Relaxed structures: Mg2PCl

Films of Mg2PCl with (11-20) faces were cut to different thicknesses. Each has the bulk's composition, and bare surfaces. The in-plane lattice was held at the bulk's, and all atoms relaxed.

The (11-20) surface of Mg2PCl (P-6m2), 4.5 Å film, relaxed in PBEsol (VASP):
8
Lattice="5.163 0 0 0 7.7618 0 0 0 15.24" pbc="T T F"
P 2.904 1.265 6.16
Mg 0.323 1.122 6.356
Cl 0.323 6.325 6.629
Mg 2.904 6.812 7.273
Mg 2.904 2.932 7.967
Cl 0.323 2.444 8.611
Mg 0.323 5.003 8.884
P 2.904 5.146 9.08

The (11-20) surface of Mg2PCl (P-6m2), 6.7 Å film, relaxed in PBEsol (VASP):
12
Lattice="5.163 0 0 0 7.7618 0 0 0 17.4799" pbc="T T F"
Mg 0.323 1.214 6.373
P 2.904 1.403 6.387
Cl 0.323 6.365 6.434
Mg 2.904 6.796 6.993
Mg 2.904 2.397 8.74
Cl 0.323 2.482 8.74
P 2.904 5.045 8.74
Mg 0.323 5.092 8.74
Mg 2.904 6.796 10.487
Cl 0.323 6.365 11.046
Mg 0.323 1.214 11.107
P 2.904 1.403 11.093

The (11-20) surface of Mg2PCl (P-6m2), 9.0 Å film, relaxed in PBEsol (VASP):
16
Lattice="5.163 0 0 0 7.7618 0 0 0 19.7199" pbc="T T F"
Mg 0.323 0.972 6.116
P 2.904 0.97 6.205
Cl 0.323 2.731 8.113
Cl 0.323 6.969 8.107
Mg 2.904 2.534 8.198
Mg 2.904 7.169 8.197
P 2.904 4.852 9.374
Mg 0.323 4.85 9.617
Mg 0.323 0.969 10.103
P 2.904 0.971 10.345
Mg 2.904 3.289 11.522
Mg 2.904 6.415 11.522
Cl 0.323 3.088 11.613
Cl 0.323 6.612 11.607
P 2.904 4.851 13.515
Mg 0.323 4.853 13.604

The (11-20) surface of Mg2PCl (P-6m2), 11.2 Å film, relaxed in PBEsol (VASP):
20
Lattice="5.163 0 0 0 7.7618 0 0 0 21.9599" pbc="T T F"
Mg 0.323 1.229 6.31
P 2.904 1.44 6.378
Cl 0.323 6.397 6.423
Mg 2.904 6.873 7.127
Mg 0.323 5.105 8.636
Cl 0.323 2.504 8.69
Mg 2.904 2.491 8.7
P 2.904 5.087 8.82
Mg 0.323 1.254 10.98
P 2.904 1.253 10.98
Cl 0.323 6.421 10.98
Mg 2.904 6.441 10.98
P 2.904 5.087 13.14
Cl 0.323 2.504 13.27
Mg 2.904 2.491 13.26
Mg 0.323 5.105 13.324
Mg 2.904 6.873 14.833
Cl 0.323 6.397 15.537
P 2.904 1.44 15.582
Mg 0.323 1.229 15.65
